Relaxed structures: MoN

The crystal structure of MoN was changed from P63/mmc to rocksalt, C2/m, P63mc or WC type. The composition was held, and the atoms and the lattice relaxed within each structure's symmetry.

MoN (P63/mmc), relaxed in r2SCAN+D3(BJ) (VASP):
{"group": "P6_3/mmc", "cell": {"a": 2.84, "c": 11.372}, "sites": [["Mo", "2a", 0, 0, 0], ["Mo", "2b", 0, 0, 0.25], ["N", "4f", "1/3", "2/3", 0.1298]]}

MoN (P63/mmc), relaxed in rev-vdW-DF2 (VASP):
{"group": "P6_3/mmc", "cell": {"a": 2.85, "c": 11.382}, "sites": [["Mo", "2a", 0, 0, 0], ["Mo", "2b", 0, 0, 0.25], ["N", "4f", "1/3", "2/3", 0.1292]]}

MoN (Fm-3m), unstable to distortion according to a learned potential, relaxed in r2SCAN+D3(BJ) (VASP):
{"group": "Fm-3m", "cell": {"a": 4.315}, "sites": [["Mo", "4a", 0, 0, 0], ["N", "4b", 0, 0, 0.5]]}

MoN (Fm-3m), unstable to distortion according to a learned potential, relaxed in rev-vdW-DF2 (VASP):
{"group": "Fm-3m", "cell": {"a": 4.323}, "sites": [["Mo", "4a", 0, 0, 0], ["N", "4b", 0, 0, 0.5]]}

MoN (C2/m), relaxed in r2SCAN+D3(BJ) (VASP):
{"group": "C2/m", "cell": {"a": 4.024, "b": 4.024, "c": 6.017, "beta": 109.25}, "sites": [["Mo", "4i", 0.1068, 0, 0.7091], ["N", "4i", 0.1516, 0.5, 0.8]]}

MoN (C2/m), relaxed in rev-vdW-DF2 (VASP):
{"group": "C2/m", "cell": {"a": 4.031, "b": 4.032, "c": 6.049, "beta": 109.22}, "sites": [["Mo", "4i", 0.1072, 0, 0.7101], ["N", "4i", 0.1515, 0.5, 0.7999]]}

MoN (P63mc), relaxed in r2SCAN+D3(BJ) (VASP):
{"group": "P6_3mc", "cell": {"a": 5.719, "c": 5.638}, "sites": [["Mo", "2a", 0, 0, 0.4868], ["Mo", "6c", 0.0274, 0.5137, 0.9923], ["N", "2b", "1/3", "2/3", 0.7171], ["N", "6c", 0.1666, 0.3332, 0.2487]]}

MoN (P63mc), relaxed in rev-vdW-DF2 (VASP):
{"group": "P6_3mc", "cell": {"a": 5.72, "c": 5.663}, "sites": [["Mo", "2a", 0, 0, 0.4862], ["Mo", "6c", 0.0221, 0.511, 0.9923], ["N", "2b", "1/3", "2/3", 0.7208], ["N", "6c", 0.1666, 0.3333, 0.2477]]}

MoN (P-6m2), relaxed in r2SCAN+D3(BJ) (VASP):
{"group": "P-6m2", "cell": {"a": 2.855, "c": 2.838}, "sites": [["Mo", "1a", 0, 0, 0], ["N", "1f", "2/3", "1/3", 0.5]]}

MoN (P-6m2), relaxed in rev-vdW-DF2 (VASP):
{"group": "P-6m2", "cell": {"a": 2.862, "c": 2.846}, "sites": [["Mo", "1a", 0, 0, 0], ["N", "1f", "2/3", "1/3", 0.5]]}
